Relaxed structures: Sn5S4Se6

In Sn5S4Se6, one Sn atom in 15 (site 4 of 5) was replaced by In or Sb. All runs used one cell of 45 atoms, in which the atoms and the lattice relaxed.

Sn5S4Se6 (P3m1), relaxed in rVV10:
{"group": "P3m1", "cell": {"a": 3.857, "c": 29.827}, "sites": [["S", "1b", "1/3", "2/3", 0.35], ["S", "1b", "1/3", "2/3", 0.5482], ["S", "1b", "1/3", "2/3", 0.7464], ["S", "1c", "2/3", "1/3", 0.0524], ["Se", "1b", "1/3", "2/3", 0.1464], ["Se", "1b", "1/3", "2/3", 0.9488], ["Se", "1c", "2/3", "1/3", 0.2557], ["Se", "1c", "2/3", "1/3", 0.4535], ["Se", "1c", "2/3", "1/3", 0.6517], ["Se", "1c", "2/3", "1/3", 0.8501], ["Sn", "1a", 0, 0, 0.0033], ["Sn", "1a", 0, 0, 0.2011], ["Sn", "1a", 0, 0, 0.3992], ["Sn", "1a", 0, 0, 0.5974], ["Sn", "1a", 0, 0, 0.7957]]}

Sn5S4Se6 (P3m1), relaxed in r2SCAN+rVV10:
{"group": "P3m1", "cell": {"a": 3.76, "c": 30.621}, "sites": [["S", "1b", "1/3", "2/3", 0.0498], ["S", "1c", "2/3", "1/3", 0.3522], ["S", "1c", "2/3", "1/3", 0.5506], ["S", "1c", "2/3", "1/3", 0.7491], ["Se", "1b", "1/3", "2/3", 0.253], ["Se", "1b", "1/3", "2/3", 0.4511], ["Se", "1b", "1/3", "2/3", 0.6495], ["Se", "1b", "1/3", "2/3", 0.848], ["Se", "1c", "2/3", "1/3", 0.1488], ["Se", "1c", "2/3", "1/3", 0.9508], ["Sn", "1a", 0, 0, 0.0028], ["Sn", "1a", 0, 0, 0.201], ["Sn", "1a", 0, 0, 0.3993], ["Sn", "1a", 0, 0, 0.5977], ["Sn", "1a", 0, 0, 0.7961]]}

In substituting for Sn (site 4 of 5) in Sn5S4Se6 (P3m1), 1 in 15, relaxed in r2SCAN+D3(BJ):
{"group": "P31m", "cell": {"a": 6.499, "c": 30.66}, "sites": [["In", "1a", 0, 0, 0.3947], ["S", "3c", 0, 0.3329, 0.5513], ["S", "3c", 0, 0.3333, 0.7496], ["S", "3c", 0, 0.3431, 0.3504], ["S", "3c", 0, 0.6667, 0.0502], ["Se", "3c", 0, 0.3334, 0.9514], ["Se", "3c", 0, 0.3341, 0.149], ["Se", "3c", 0, 0.6641, 0.4509], ["Se", "3c", 0, 0.6663, 0.6501], ["Se", "3c", 0, 0.6667, 0.8484], ["Se", "3c", 0, 0.6676, 0.2532], ["Sn", "1a", 0, 0, 0.0032], ["Sn", "1a", 0, 0, 0.201], ["Sn", "1a", 0, 0, 0.5984], ["Sn", "1a", 0, 0, 0.7965], ["Sn", "2b", "1/3", "2/3", 0.0033], ["Sn", "2b", "1/3", "2/3", 0.2014], ["Sn", "2b", "1/3", "2/3", 0.397], ["Sn", "2b", "1/3", "2/3", 0.5982], ["Sn", "2b", "1/3", "2/3", 0.7965]]}

In substituting for Sn (site 4 of 5) in Sn5S4Se6 (P3m1), 1 in 15, relaxed in rVV10:
{"group": "P31m", "cell": {"a": 6.695, "c": 29.445}, "sites": [["In", "1a", 0, 0, 0.3958], ["S", "3c", 0, 0.3332, 0.0544], ["S", "3c", 0, 0.6583, 0.3486], ["S", "3c", 0, 0.6667, 0.7452], ["S", "3c", 0, 0.6676, 0.5454], ["Se", "3c", 0, 0.3318, 0.2589], ["Se", "3c", 0, 0.3334, 0.85], ["Se", "3c", 0, 0.3341, 0.6502], ["Se", "3c", 0, 0.3343, 0.4535], ["Se", "3c", 0, 0.6655, 0.1482], ["Se", "3c", 0, 0.6666, 0.9495], ["Sn", "1a", 0, 0, 0.0046], ["Sn", "1a", 0, 0, 0.2034], ["Sn", "1a", 0, 0, 0.5953], ["Sn", "1a", 0, 0, 0.7949], ["Sn", "2b", "1/3", "2/3", 0.0047], ["Sn", "2b", "1/3", "2/3", 0.204], ["Sn", "2b", "1/3", "2/3", 0.3985], ["Sn", "2b", "1/3", "2/3", 0.595], ["Sn", "2b", "1/3", "2/3", 0.7949]]}

In substituting for Sn (site 4 of 5) in Sn5S4Se6 (P3m1), 1 in 15, relaxed in r2SCAN+rVV10:
{"group": "P31m", "cell": {"a": 6.501, "c": 30.699}, "sites": [["In", "1a", 0, 0, 0.3949], ["S", "3c", 0, 0.3333, 0.05], ["S", "3c", 0, 0.6568, 0.3506], ["S", "3c", 0, 0.6667, 0.7496], ["S", "3c", 0, 0.6672, 0.5513], ["Se", "3c", 0, 0.3323, 0.2532], ["Se", "3c", 0, 0.3333, 0.8485], ["Se", "3c", 0, 0.3337, 0.6502], ["Se", "3c", 0, 0.3356, 0.4511], ["Se", "3c", 0, 0.6659, 0.1489], ["Se", "3c", 0, 0.6666, 0.9512], ["Sn", "1a", 0, 0, 0.0031], ["Sn", "1a", 0, 0, 0.2009], ["Sn", "1a", 0, 0, 0.5984], ["Sn", "1a", 0, 0, 0.7966], ["Sn", "2b", "1/3", "2/3", 0.0031], ["Sn", "2b", "1/3", "2/3", 0.2013], ["Sn", "2b", "1/3", "2/3", 0.3972], ["Sn", "2b", "1/3", "2/3", 0.5982], ["Sn", "2b", "1/3", "2/3", 0.7966]]}

Sb substituting for Sn (site 4 of 5) in Sn5S4Se6 (P3m1), 1 in 15, spin-polarized, relaxed in r2SCAN+D3(BJ):
{"group": "P31m", "cell": {"a": 6.517, "c": 30.618}, "sites": [["S", "3c", 0, 0.3333, 0.0495], ["S", "3c", 0, 0.6563, 0.3516], ["S", "3c", 0, 0.6664, 0.5513], ["S", "3c", 0, 0.6667, 0.7494], ["Sb", "1a", 0, 0, 0.3999], ["Se", "3c", 0, 0.333, 0.2523], ["Se", "3c", 0, 0.3333, 0.6501], ["Se", "3c", 0, 0.3333, 0.8481], ["Se", "3c", 0, 0.3387, 0.4518], ["Se", "3c", 0, 0.6663, 0.1483], ["Se", "3c", 0, 0.6666, 0.9508], ["Sn", "1a", 0, 0, 0.0027], ["Sn", "1a", 0, 0, 0.2002], ["Sn", "1a", 0, 0, 0.5983], ["Sn", "1a", 0, 0, 0.7963], ["Sn", "2b", "1/3", "2/3", 0.0027], ["Sn", "2b", "1/3", "2/3", 0.2004], ["Sn", "2b", "1/3", "2/3", 0.3988], ["Sn", "2b", "1/3", "2/3", 0.5983], ["Sn", "2b", "1/3", "2/3", 0.7963]]}

Sb substituting for Sn (site 4 of 5) in Sn5S4Se6 (P3m1), 1 in 15, spin-polarized, relaxed in rVV10:
{"group": "P31m", "cell": {"a": 6.688, "c": 29.852}, "sites": [["S", "3c", 0, "1/3", 0.0522], ["S", "3c", 0, 0.6557, 0.349], ["S", "3c", 0, 0.6658, 0.5488], ["S", "3c", 0, 0.6665, 0.7466], ["Sb", "1a", 0, 0, 0.4], ["Se", "3c", 0, 0.3329, 0.2554], ["Se", "3c", 0, 0.3332, 0.6523], ["Se", "3c", 0, 0.3334, 0.8501], ["Se", "3c", 0, 0.338, 0.4541], ["Se", "3c", 0, 0.6658, 0.1461], ["Se", "3c", 0, 0.6665, 0.9487], ["Sn", "1a", 0, 0, 0.0031], ["Sn", "1a", 0, 0, 0.2005], ["Sn", "1a", 0, 0, 0.5979], ["Sn", "1a", 0, 0, 0.7958], ["Sn", "2b", "1/3", "2/3", 0.0032], ["Sn", "2b", "1/3", "2/3", 0.2008], ["Sn", "2b", "1/3", "2/3", 0.3985], ["Sn", "2b", "1/3", "2/3", 0.5981], ["Sn", "2b", "1/3", "2/3", 0.7958]]}

Sb substituting for Sn (site 4 of 5) in Sn5S4Se6 (P3m1), 1 in 15, spin-polarized, relaxed in r2SCAN+rVV10:
{"group": "P31m", "cell": {"a": 6.52, "c": 30.657}, "sites": [["S", "3c", 0, 0.3333, 0.0495], ["S", "3c", 0, 0.6564, 0.3516], ["S", "3c", 0, 0.6664, 0.5514], ["S", "3c", 0, 0.6667, 0.7494], ["Sb", "1a", 0, 0, 0.4], ["Se", "3c", 0, 0.333, 0.2523], ["Se", "3c", 0, 0.3333, 0.6501], ["Se", "3c", 0, 0.3333, 0.8481], ["Se", "3c", 0, 0.3387, 0.4518], ["Se", "3c", 0, 0.6663, 0.1482], ["Se", "3c", 0, 0.6666, 0.9507], ["Sn", "1a", 0, 0, 0.0026], ["Sn", "1a", 0, 0, 0.2002], ["Sn", "1a", 0, 0, 0.5983], ["Sn", "1a", 0, 0, 0.7963], ["Sn", "2b", "1/3", "2/3", 0.0026], ["Sn", "2b", "1/3", "2/3", 0.2004], ["Sn", "2b", "1/3", "2/3", 0.3989], ["Sn", "2b", "1/3", "2/3", 0.5984], ["Sn", "2b", "1/3", "2/3", 0.7963]]}
